Relaxed structures: Fe3N2

In Fe3N2, the spins of the Fe atoms were started parallel, alternating in sign from one plane of Fe to the next, or absent. The atoms, the lattice and the sizes of the moments relaxed in each state.

Fe3N2 (I4/mmm), spins ferromagnetic, relaxed in r2SCAN (VASP):
{"group": "I4/mmm", "cell": {"a": 2.855, "c": 11.816}, "sites": [["Fe", "2a", 0, 0, 0], ["Fe", "4e", 0, 0, 0.3539], ["N", "4e", 0, 0, 0.1609]]}

Fe3N2 (I4/mmm), spins ferromagnetic, relaxed in PBEsol (VASP):
{"group": "I4/mmm", "cell": {"a": 2.763, "c": 11.494}, "sites": [["Fe", "2a", 0, 0, 0], ["Fe", "4e", 0, 0, 0.3389], ["N", "4e", 0, 0, 0.1614]]}

Fe3N2 (I4/mmm), spins ferromagnetic, relaxed in MS-B86bl (VASP):
{"group": "I4/mmm", "cell": {"a": 2.813, "c": 11.873}, "sites": [["Fe", "2a", 0, 0, 0], ["Fe", "4e", 0, 0, 0.3568], ["N", "4e", 0, 0, 0.1616]]}

Fe3N2 (I4/mmm), spins alternating (100) planes, relaxed in r2SCAN (VASP):
{"group": "I4/mmm", "cell": {"a": 2.909, "c": 11.656}, "sites": [["Fe", "2a", 0, 0, 0], ["Fe", "4e", 0, 0, 0.3372], ["N", "4e", 0, 0, 0.1592]]}

Fe3N2 (I4/mmm), spins alternating (100) planes, relaxed in PBEsol (VASP):
{"group": "I4/mmm", "cell": {"a": 2.809, "c": 11.206}, "sites": [["Fe", "2a", 0, 0, 0], ["Fe", "4e", 0, 0, 0.3443], ["N", "4e", 0, 0, 0.1623]]}

Fe3N2 (I4/mmm), spins alternating (100) planes, relaxed in MS-B86bl (VASP):
{"group": "I4/mmm", "cell": {"a": 2.822, "c": 11.806}, "sites": [["Fe", "2a", 0, 0, 0], ["Fe", "4e", 0, 0, 0.3413], ["N", "4e", 0, 0, 0.1606]]}

Fe3N2 (started in I4/mmm), spins alternating (110) planes, relaxed in r2SCAN (VASP):
{"group": "Fmmm", "cell": {"a": 4.043, "b": 4.128, "c": 11.717}, "sites": [["Fe", "4a", 0, 0, 0], ["Fe", "8i", 0, 0, 0.3505], ["N", "8i", 0, 0, 0.1594]]}

Fe3N2 (started in I4/mmm), spins alternating (110) planes, relaxed in PBEsol (VASP):
{"group": "Cmmm", "cell": {"a": 3.971, "b": 11.353, "c": 3.9}, "sites": [["Fe", "2a", 0, 0, 0], ["Fe", "2c", 0, 0.5, 0.5], ["Fe", "4i", 0, 0.3432, 0], ["Fe", "4j", 0, 0.1569, 0.5], ["N", "4i", 0, 0.16, 0], ["N", "4j", 0, 0.34, 0.5]]}

Fe3N2 (started in I4/mmm), spins alternating (110) planes, relaxed in MS-B86bl (VASP):
{"group": "Fmmm", "cell": {"a": 3.998, "b": 4.133, "c": 11.646}, "sites": [["Fe", "4b", 0, 0, 0.5], ["Fe", "8i", 0, 0, 0.1473], ["N", "8i", 0, 0, 0.3393]]}

Fe3N2 (I4/mmm), no spin, relaxed in r2SCAN (VASP):
{"group": "I4/mmm", "cell": {"a": 2.787, "c": 11.27}, "sites": [["Fe", "2a", 0, 0, 0], ["Fe", "4e", 0, 0, 0.3295], ["N", "4e", 0, 0, 0.1586]]}

Fe3N2 (I4/mmm), no spin, relaxed in PBEsol (VASP):
{"group": "I4/mmm", "cell": {"a": 2.762, "c": 11.308}, "sites": [["Fe", "2a", 0, 0, 0], ["Fe", "4e", 0, 0, 0.3273], ["N", "4e", 0, 0, 0.1575]]}

Fe3N2 (I4/mmm), no spin, relaxed in MS-B86bl (VASP):
{"group": "I4/mmm", "cell": {"a": 2.788, "c": 11.045}, "sites": [["Fe", "2a", 0, 0, 0], ["Fe", "4e", 0, 0, 0.3472], ["N", "4e", 0, 0, 0.1653]]}
